Triclinic Al3GaN3P from first principles

Al3GaN3P was derived from Al4N3P (Pm; itself made from AlN by substitution) by replacing 25% of the Al by Ga in an ordered pattern, then rearranging the Ga and Al atoms into a pattern of space group P1.

Method
Structure relaxed by r2SCAN in the program VASP. Also run on that structure: the hybrid PBE0 (VASP). Relaxed separately: PBEsol (VASP).

Computing times, on virtual CPUs of a shared Intel Xeon server
Method | k-points | One run
r2SCAN (VASP) | 5×5×5 | 5.2 min on 4 CPUs
PBEsol (VASP) | 5×5×5 | 4.6 min on 2 CPUs
mBJ (VASP) | 5×5×5 | 8.1 min on 2 CPUs
PBE0 (VASP) | 3×3×3 | 4.2 min on 16 CPUs
One run is the wall time to compute the 16-atom cell from scratch, at fixed geometry with those k-points, plus any analysis of its bands, orbitals and charges, which differs between methods.

The formation energy's elemental references include orthorhombic P.

Structure
The crystal is triclinic, P1 (No. 1), with a = 6.260 Å, b = 6.263 Å, c = 6.648 Å, α = 104.4°, β = 105.6°, γ = 116.8°. Its sites are N (0.851, 0.969, 0.818), (0.346, 0.464, 0.811), (0.779, 0.399, 0.678), (0.278, 0.892, 0.668), (0.871, 0.988, 0.351), (0.361, 0.484, 0.354); Al (0.658, 0.137, 0.794), (0.158, 0.637, 0.795), (0.592, 0.578, 0.669), (0.091, 0.075, 0.666), (0.205, 0.678, 0.376), (0.052, 0.117, 0.168); Ga (0.690, 0.172, 0.370), (0.560, 0.607, 0.167); P (0.257, 0.892, 0.156), (0.772, 0.392, 0.159).

Properties
Property | Method and value
Band gap (eV) | r2SCAN gives 0.64, PBE0 gives 1.82, PBEsol gives 0.14
Formation energy (eV/atom) | r2SCAN gives −1.021, PBEsol gives −0.900
Volume per atom (Å³) | r2SCAN gives 12.65, PBEsol gives 12.66
Harmonic-mean electron mass (m_e) | r2SCAN gives 0.257

In r2SCAN the gap is direct in this ordered cell; the valence edge is mainly P p.

Stability
At 0 K, the machine-learned potential PET-MAD-S 1.6 finds no imaginary vibration at the zone centre.